Relaxed structures: Ta5Nb4

A uniaxial stress strained Ta5Nb4 along [001]. Positive strain is tensile. The atoms and the rest of the lattice relaxed, so that the only stress is the imposed one.

Ta5Nb4 (I4/mmm), -3% uniaxial strain along [001], relaxed in r2SCAN (VASP):
{"group": "I4/mmm", "cell": {"a": 10.026, "c": 3.206}, "sites": [["Nb", "8h", 0.1678, 0.1678, 0.5], ["Ta", "2a", 0, 0, 0], ["Ta", "8i", 0, 0.3328, 0]]}

Ta5Nb4 (I4/mmm), -3% uniaxial strain along [001], relaxed in PBEsol (VASP):
{"group": "I4/mmm", "cell": {"a": 9.944, "c": 3.174}, "sites": [["Nb", "8h", 0.1677, 0.1677, 0.5], ["Ta", "2a", 0, 0, 0], ["Ta", "8i", 0, 0.3328, 0]]}

Ta5Nb4 (I4/mmm), -1.5% uniaxial strain along [001], relaxed in r2SCAN (VASP):
{"group": "I4/mmm", "cell": {"a": 9.968, "c": 3.255}, "sites": [["Nb", "8h", 0.168, 0.168, 0.5], ["Ta", "2a", 0, 0, 0], ["Ta", "8i", 0, 0.3327, 0]]}

Ta5Nb4 (I4/mmm), -1.5% uniaxial strain along [001], relaxed in PBEsol (VASP):
{"group": "I4/mmm", "cell": {"a": 9.888, "c": 3.223}, "sites": [["Nb", "8h", 0.1678, 0.1678, 0.5], ["Ta", "2a", 0, 0, 0], ["Ta", "8i", 0, 0.3327, 0]]}

Ta5Nb4 (I4/mmm), +1.5% uniaxial strain along [001], relaxed in r2SCAN (VASP):
{"group": "I4/mmm", "cell": {"a": 9.862, "c": 3.354}, "sites": [["Nb", "8h", 0.168, 0.168, 0.5], ["Ta", "2a", 0, 0, 0], ["Ta", "8i", 0, 0.3329, 0]]}

Ta5Nb4 (I4/mmm), +1.5% uniaxial strain along [001], relaxed in PBEsol (VASP):
{"group": "I4/mmm", "cell": {"a": 9.781, "c": 3.321}, "sites": [["Nb", "8h", 0.1678, 0.1678, 0.5], ["Ta", "2a", 0, 0, 0], ["Ta", "8i", 0, 0.3328, 0]]}

Ta5Nb4 (I4/mmm), +3% uniaxial strain along [001], relaxed in r2SCAN (VASP):
{"group": "I4/mmm", "cell": {"a": 9.812, "c": 3.404}, "sites": [["Nb", "8h", 0.1678, 0.1678, 0.5], ["Ta", "2a", 0, 0, 0], ["Ta", "8i", 0, 0.333, 0]]}

Ta5Nb4 (I4/mmm), +3% uniaxial strain along [001], relaxed in PBEsol (VASP):
{"group": "I4/mmm", "cell": {"a": 9.732, "c": 3.37}, "sites": [["Nb", "8h", 0.1677, 0.1677, 0.5], ["Ta", "2a", 0, 0, 0], ["Ta", "8i", 0, 0.3329, 0]]}

Ta5Nb4 (I4/mmm), +3% uniaxial strain along [001], other dimensions held, relaxed in r2SCAN (VASP):
{"group": "I4/mmm", "cell": {"a": 9.913, "c": 3.404}, "sites": [["Nb", "8h", 0.1679, 0.1679, 0.5], ["Ta", "2a", 0, 0, 0], ["Ta", "8i", 0, 0.3331, 0]]}

Ta5Nb4 (I4/mmm), +3% uniaxial strain along [001], other dimensions held, relaxed in PBEsol (VASP):
{"group": "I4/mmm", "cell": {"a": 9.833, "c": 3.37}, "sites": [["Nb", "8h", 0.1677, 0.1677, 0.5], ["Ta", "2a", 0, 0, 0], ["Ta", "8i", 0, 0.333, 0]]}
